Relaxed structures: Sn6S5Se

In Sn6S5Se, every Sn atom was replaced by Ge, Cd or Hg. Each began in the structure of Sn6S5Se, and the atoms and the lattice relaxed within its symmetry.

Sn6S5Se (C2/m), unstable to distortion according to a learned potential, relaxed in PBE (GPAW):
{"group": "C2/m", "cell": {"a": 13.127, "b": 5.882, "c": 8.305, "beta": 108.43}, "sites": [["S", "2b", 0, 0.5, 0], ["S", "4i", 0.1645, 0, 0.833], ["S", "4i", 0.167, 0, 0.3327], ["Se", "2d", 0, 0.5, 0.5], ["Sn", "2a", 0, 0, 0], ["Sn", "2c", 0, 0, 0.5], ["Sn", "4i", 0.169, 0.5, 0.8394], ["Sn", "4i", 0.1706, 0.5, 0.3309]]}

Ge6S5Se (C2/m), unstable to distortion according to a learned potential, relaxed in PBE (GPAW):
{"group": "C2/m", "cell": {"a": 12.22, "b": 5.469, "c": 7.728, "beta": 108.43}, "sites": [["Ge", "2a", 0, 0, 0], ["Ge", "2c", 0, 0, 0.5], ["Ge", "4i", 0.1694, 0.5, 0.8398], ["Ge", "4i", 0.1704, 0.5, 0.3305], ["S", "2b", 0, 0.5, 0], ["S", "4i", 0.1648, 0, 0.8333], ["S", "4i", 0.1668, 0, 0.3325], ["Se", "2d", 0, 0.5, 0.5]]}

Cd6S5Se (C2/m), relaxed in PBE (GPAW):
{"group": "C2/m", "cell": {"a": 12.356, "b": 5.534, "c": 7.815, "beta": 108.42}, "sites": [["Cd", "2a", 0, 0, 0], ["Cd", "2c", 0, 0, 0.5], ["Cd", "4i", 0.1697, 0.5, 0.8409], ["Cd", "4i", 0.1711, 0.5, 0.3297], ["S", "2b", 0, 0.5, 0], ["S", "4i", 0.1658, 0, 0.3308], ["S", "4i", 0.1671, 0, 0.835], ["Se", "2d", 0, 0.5, 0.5]]}

Hg6S5Se (C2/m), unstable to distortion according to a learned potential, relaxed in PBE (GPAW):
{"group": "C2/m", "cell": {"a": 12.509, "b": 5.68, "c": 7.909, "beta": 108.52}, "sites": [["Hg", "2a", 0, 0, 0], ["Hg", "2c", 0, 0, 0.5], ["Hg", "4i", 0.1698, 0.5, 0.8418], ["Hg", "4i", 0.1699, 0.5, 0.3303], ["S", "2b", 0, 0.5, 0], ["S", "4i", 0.1629, 0, 0.3229], ["S", "4i", 0.1706, 0, 0.8295], ["Se", "2d", 0, 0.5, 0.5]]}

Cd6S5Se (C2/m), held on the lattice of Sn6S5Se, relaxed in PBE (GPAW):
{"group": "C2/m", "cell": {"a": 13.132, "b": 5.874, "c": 8.325, "beta": 108.49}, "sites": [["Cd", "2a", 0, 0, 0], ["Cd", "2c", 0, 0, 0.5], ["Cd", "4i", 0.151, 0.5, 0.3018], ["Cd", "4i", 0.1653, 0.5, 0.8542], ["S", "2b", 0, 0.5, 0], ["S", "4i", 0.1296, 0, 0.3079], ["S", "4i", 0.1924, 0, 0.8351], ["Se", "2d", 0, 0.5, 0.5]]}
